Trigonal CdHgMg5S7 from first principles

This crystal was modelled from CdHgZn5Te7 (R3m; itself made from ZnTe by substitution) by replacing Te by S, then replacing Zn by Mg.

Method
r2SCAN: meta-GGA DFT (our DFT code), gave the structure
HSE06: hybrid DFT (our DFT code), at the r2SCAN geometry
PBEsol: plane-wave DFT (our DFT code), relaxed for itself

Computing times, on virtual CPUs of a shared Intel Xeon server
Method | k-points | One run
r2SCAN (our DFT code) | 7×7×7 | 3.4 min on 6 CPUs
PBEsol (our DFT code) | 7×7×7 | 3.8 min on 2 CPUs
MVS (VASP) | 7×7×7 | not given
r2SCAN+D3(BJ)+SOC (our DFT code) | 7×7×7 | 8 min on 4 CPUs
HSE06 (our DFT code) | 4×4×4 | 3.3 min on 4 CPUs
HSEsol (our DFT code) | 4×4×4 | 4.3 min on 4 CPUs
One run is the wall time to compute the 14-atom cell from scratch, at fixed geometry with those k-points, plus any analysis of its bands, orbitals and charges, which differs between methods.

Spin-orbit coupling is left out of the properties listed below, though the crystal holds Hg. The formation energy's elemental references include the S8 molecule.

Structure
The crystal is trigonal (R3m). Its primitive cell in fractional coordinates:
a, b, c = 4.055, 4.055, 23.254 Å; α, β, γ = 95°, 90°, 120°
Mg 0.3572 0.7144 0.0716
Mg 0.0706 0.1412 0.2117
Mg 0.5009 0.0018 0.5027
Mg 0.2141 0.4282 0.6424
Mg 0.6439 0.2879 0.9318
Cd 0.9285 0.857 0.7855
S 0.0352 0.0704 0.1056
S 0.748 0.496 0.244
S 0.4656 0.9313 0.3969
S 0.1788 0.3575 0.5363
S 0.8919 0.7837 0.6756
S 0.6087 0.2174 0.8261
S 0.3219 0.6437 0.9656
Hg 0.7847 0.5695 0.3542

Properties
Band gap (eV): r2SCAN gives 1.73, HSE06 gives 2.30, PBEsol gives 1.28
Formation energy (eV/atom): r2SCAN gives −1.333, PBEsol gives −1.131
Volume per atom (Å³): r2SCAN gives 23.53, PBEsol gives 23.26
Bulk modulus (GPa): PBEsol gives 58
Harmonic-mean electron mass (m_e): r2SCAN gives 0.273, PBEsol gives 0.209

In r2SCAN the gap is direct; the valence edge is mainly S p; the conduction edge is mainly Hg s and S s.

Stability
At 0 K, r2SCAN finds a vibration that is very soft or unstable.